Relaxed structures: In3Ga2Al2P7

Biaxial strain was applied to In3Ga2Al2P7 in the (10-10) plane. Positive strain is tensile. Indices refer to the conventional cell of the ordered crystal (R3m). The atoms and the rest of the lattice relaxed, so that the only stress is the imposed one.

In3Ga2Al2P7 (R3m), -1.2% biaxial strain in the (10-10) plane, relaxed in LDA (VASP):
{"group": "Cm", "cell": {"a": 6.911, "b": 3.908, "c": 22.507, "beta": 95.48}, "sites": [["Al", "2a", 0.0011, 0, 0.0029], ["Al", "2a", 0.2137, 0.5, 0.1391], ["Ga", "2a", 0.0718, 0.5, 0.7149], ["Ga", "2a", 0.1429, 0, 0.4273], ["In", "2a", 0.2877, 0, 0.8596], ["In", "2a", 0.3589, 0.5, 0.5719], ["In", "2a", 0.4297, 0, 0.2844], ["P", "2a", 0.035, 0, 0.1075], ["P", "2a", 0.1051, 0.5, 0.8182], ["P", "2a", 0.1762, 0, 0.5305], ["P", "2a", 0.247, 0.5, 0.2428], ["P", "2a", 0.3225, 0, 0.9714], ["P", "2a", 0.3936, 0.5, 0.6837], ["P", "2a", 0.4646, 0, 0.396]]}

In3Ga2Al2P7 (R3m), +1.2% biaxial strain in the (10-10) plane, relaxed in LDA (VASP):
{"group": "Cm", "cell": {"a": 6.793, "b": 4.003, "c": 23.076, "beta": 96.02}, "sites": [["Al", "2a", 0.2874, 0, 0.8602], ["Al", "2a", 0.4993, 0.5, 0.9967], ["Ga", "2a", 0.3577, 0.5, 0.5721], ["Ga", "2a", 0.4285, 0, 0.2846], ["In", "2a", 0.073, 0.5, 0.7152], ["In", "2a", 0.1438, 0, 0.4278], ["In", "2a", 0.2147, 0.5, 0.1402], ["P", "2a", 0.0341, 0.5, 0.6045], ["P", "2a", 0.1049, 0, 0.3169], ["P", "2a", 0.1755, 0.5, 0.0293], ["P", "2a", 0.2518, 0, 0.7575], ["P", "2a", 0.3224, 0.5, 0.4698], ["P", "2a", 0.3933, 0, 0.1823], ["P", "2a", 0.4636, 0.5, 0.893]]}

In3Ga2Al2P7 (R3m), +2.4% biaxial strain in the (10-10) plane, relaxed in LDA (VASP):
{"group": "Cm", "cell": {"a": 6.738, "b": 4.05, "c": 23.36, "beta": 96.29}, "sites": [["Al", "2a", 0.0004, 0, 0.0035], ["Al", "2a", 0.212, 0.5, 0.14], ["Ga", "2a", 0.0715, 0.5, 0.7157], ["Ga", "2a", 0.1419, 0, 0.4282], ["In", "2a", 0.2843, 0, 0.8599], ["In", "2a", 0.3553, 0.5, 0.5724], ["In", "2a", 0.4254, 0, 0.2849], ["P", "2a", 0.0369, 0, 0.1067], ["P", "2a", 0.1076, 0.5, 0.8176], ["P", "2a", 0.1785, 0, 0.5301], ["P", "2a", 0.2486, 0.5, 0.2424], ["P", "2a", 0.3253, 0, 0.9704], ["P", "2a", 0.3959, 0.5, 0.6829], ["P", "2a", 0.4663, 0, 0.3954]]}

In3Ga2Al2P7 (R3m), +2.4% biaxial strain in the (10-10) plane, other dimensions held, relaxed in LDA (VASP):
{"group": "Cm", "cell": {"a": 6.85, "b": 4.05, "c": 23.333, "beta": 95.62}, "sites": [["Al", "2a", 0.2876, 0, 0.8601], ["Al", "2a", 0.4992, 0.5, 0.9966], ["Ga", "2a", 0.3575, 0.5, 0.5719], ["Ga", "2a", 0.4285, 0, 0.2844], ["In", "2a", 0.0738, 0.5, 0.7154], ["In", "2a", 0.1445, 0, 0.4279], ["In", "2a", 0.2154, 0.5, 0.1404], ["P", "2a", 0.0337, 0.5, 0.6046], ["P", "2a", 0.1046, 0, 0.317], ["P", "2a", 0.175, 0.5, 0.0294], ["P", "2a", 0.2515, 0, 0.7574], ["P", "2a", 0.3221, 0.5, 0.4697], ["P", "2a", 0.393, 0, 0.1822], ["P", "2a", 0.4634, 0.5, 0.8931]]}
